Relaxed structures: Cd3SSeTe

Biaxial strain was applied to Cd3SSeTe in the (001) plane. Positive strain is tensile. Indices refer to the conventional cell of the ordered crystal (Imm2). On the tetragonal axes of the simpler crystal in which S and Se aren't told apart, (001) is of the type {001}. The atoms and the rest of the lattice relaxed, so that the only stress is the imposed one.

Cd3SSeTe (Imm2), -1% biaxial strain in the (001) plane, relaxed in PBE (VASP):
{"group": "Imm2", "cell": {"a": 4.386, "b": 4.388, "c": 18.907}, "sites": [["Cd", "2a", 0, 0, 0.0053], ["Cd", "2a", 0, 0, 0.3412], ["Cd", "2a", 0, 0, 0.6535], ["S", "2b", 0, 0.5, 0.5791], ["Se", "2b", 0, 0.5, 0.9235], ["Te", "2b", 0, 0.5, 0.2474]]}

Cd3SSeTe (Imm2), +1% biaxial strain in the (001) plane, relaxed in PBE (VASP):
{"group": "Imm2", "cell": {"a": 4.475, "b": 4.476, "c": 18.384}, "sites": [["Cd", "2b", 0, 0.5, 0.0055], ["Cd", "2b", 0, 0.5, 0.3416], ["Cd", "2b", 0, 0.5, 0.653], ["S", "2a", 0, 0, 0.5788], ["Se", "2a", 0, 0, 0.9239], ["Te", "2a", 0, 0, 0.2473]]}

Cd3SSeTe (Imm2), +2% biaxial strain in the (001) plane, relaxed in PBE (VASP):
{"group": "Imm2", "cell": {"a": 4.519, "b": 4.521, "c": 18.115}, "sites": [["Cd", "2a", 0, 0, 0.0056], ["Cd", "2a", 0, 0, 0.3417], ["Cd", "2a", 0, 0, 0.6527], ["S", "2b", 0, 0.5, 0.5787], ["Se", "2b", 0, 0.5, 0.9241], ["Te", "2b", 0, 0.5, 0.2472]]}

Cd3SSeTe (Imm2), +2% biaxial strain in the (001) plane, other dimensions held, relaxed in PBE (VASP):
{"group": "Imm2", "cell": {"a": 4.519, "b": 4.521, "c": 18.648}, "sites": [["Cd", "2b", 0, 0.5, 0.0053], ["Cd", "2b", 0, 0.5, 0.3414], ["Cd", "2b", 0, 0.5, 0.6533], ["S", "2a", 0, 0, 0.5789], ["Se", "2a", 0, 0, 0.9238], ["Te", "2a", 0, 0, 0.2473]]}
